Computed properties of Ta2RuCo2Ni3 (Amm2)

Ta2RuCo2Ni3 was derived from Ta2RuCo5 (Cmmm; itself made from TaCo3 by substitution) by replacing 60% of the Co by Ni in an ordered pattern.

We optimised the atoms and lattice with plane-wave r2SCAN, keeping the symmetry. For comparison we relaxed it with the hybrid HSE06 and PBEsol.

Computing times, on virtual CPUs of a shared AMD EPYC server
Method | k-points | One run
r2SCAN | 7×7×10 | 4.8 min on 1 CPU
PBEsol | 7×7×10 | 2.8 min on 1 CPU
r2SCAN+rVV10 | 7×7×10 | 3.1 min on 1 CPU
HSE06 | 6×6×8 | 3.2 min on 16 CPUs
One run is the wall time to compute the 8-atom cell from scratch, at fixed geometry with those k-points, plus any analysis of its bands, orbitals and charges, which differs between methods.

r2SCAN tends to overstate a metal's moments. HSE06 tends to make a metal's bands too wide and its moments too large, so a GGA is often nearer to measurement. The density of states is a broadened average over interpolated bands, and can be 20% or more from the value at the Fermi level itself. Bulk Ta2RuCo2Ni3 was computed with parallel spins. At its relaxed geometry under PBEsol, one antiparallel start ends within 15 meV per magnetic atom, so the true order is left open. That test may not hold for r2SCAN, which finds much larger moments.

data_Ta2RuCo2Ni3
_symmetry_space_group_name_H-M 'Amm2'
_symmetry_Int_Tables_number 38
_cell_length_a 3.631
_cell_length_b 7.316
_cell_length_c 7.502
_cell_angle_alpha 90
_cell_angle_beta 90
_cell_angle_gamma 90
loop_
_atom_site_label
_atom_site_fract_x
_atom_site_fract_y
_atom_site_fract_z
Co1 0.5 0 0.9982
Ni1 0 0 0.244
Ni2 0.5 0.2465 0.2498
Co2 0 0 0.7563
Ru1 0.5 0 0.5015
Ta1 0 0.2466 0.0001

At 0 K, PBEsol finds no imaginary vibration at the zone centre. Its r2SCAN energy of mixing from Ta2RuCo5 and Ta2RuNi5 in the Cmmm structure is −28 meV/atom.

Property | r2SCAN | HSE06 | PBEsol
Formation energy (eV/atom) | −0.254 | −0.273 | −0.313
Spin moment per atom (μB) | 0.22 | 0.28 | 0.11
Volume per atom (Å³) | 12.45 | 12.73 | 12.22
Bulk modulus (GPa) | 241 | n/a | 257
Density of states within 0.4 eV of E_F (states/eV per atom) | 0.43 | 0.34 | 0.80

It has no band gap in r2SCAN, and the states at the Fermi level are mainly Co d and Ni d. It has none in HSE06 either.